Orthorhombic TiBi4 from first principles

The starting structure is a calculated one from the Alexandria database (agm005545371).

r2SCAN+D3(BJ): meta-GGA DFT, gave the structure
HSE06+D3(BJ): hybrid DFT, relaxed for itself
rVV10: plane-wave DFT, relaxed for itself
HISS+SOC: hybrid DFT, at the r2SCAN+D3(BJ) geometry

Computing times, on virtual CPUs of a shared AMD EPYC server
Method | k-points | One run
r2SCAN+D3(BJ) | 6×6×6 | 94 s on 1 CPU
rVV10 | 6×6×6 | 64 s on 1 CPU
r2SCAN | 6×6×6 | 70 s on 1 CPU
HISS+SOC | 6×6×6 | 5.8 min on 16 CPUs
HSE06+D3(BJ) | 6×6×6 | 36 s on 12 CPUs
PBEsol+DMFT (w2dynamics) | 6×6×6 | not given
One run is the wall time to compute the 10-atom cell from scratch, at fixed geometry with those k-points, plus any analysis of its bands, orbitals and charges, which differs between methods. DMFT's k-points and times are for primitive cells, which can have fewer atoms, and one run covers its bands and all the iterations of its loop.

HSE06+D3(BJ): In tests on layered crystals, this functional made a layer's own lattice about 1% too small, and put the layers about 3% too close. HSE06+D3(BJ) tends to make a metal's bands too wide and its moments too large, so a GGA is often nearer to measurement. HISS+SOC tends to make a metal's bands too wide and its moments too large, so a GGA is often nearer to measurement. HISS is a doubly range-separated hybrid on PBE, with exact exchange only at middle range. The density of states is a broadened average over interpolated bands, and can be 20% or more from the value at the Fermi level itself.

data_TiBi4
_symmetry_space_group_name_H-M 'Ibam'
_symmetry_Int_Tables_number 72
_cell_length_a 7.26
_cell_length_b 13.401
_cell_length_c 5.814
_cell_angle_alpha 90
_cell_angle_beta 90
_cell_angle_gamma 90
loop_
_atom_site_label
_atom_site_fract_x
_atom_site_fract_y
_atom_site_fract_z
Ti1 0 0 0.25
Bi1 0.3443 0.3319 0
Bi2 0.3281 0.0812 0

Property | Method and value
Formation energy (eV/atom) | r2SCAN+D3(BJ) gives −0.039, HSE06+D3(BJ) gives −0.102, rVV10 gives −0.007
Volume per atom (Å³) | r2SCAN+D3(BJ) gives 28.28, HSE06+D3(BJ) gives 26.12, rVV10 gives 30.02
Density of states within 0.4 eV of E_F (states/eV per atom) | r2SCAN+D3(BJ) gives 0.60, HSE06+D3(BJ) gives 0.45, rVV10 gives 0.74, HISS+SOC gives 0.42

It has no band gap in r2SCAN+D3(BJ), and the states at the Fermi level are mainly Bi p and Ti d. It has none in HISS+SOC or HSE06+D3(BJ) either. Dynamical mean-field theory (PBEsol+DMFT in w2dynamics; U = 3.7 eV and J = 0.57 eV on Ti d) describes the paramagnet at 600 K. Such results depend on U and J. The paramagnet is a Fermi liquid. It has a mass enhancement of 1.1 and no large unscreened d moment.

At 0 K, r2SCAN+D3(BJ) finds almost no stiffness against one strain.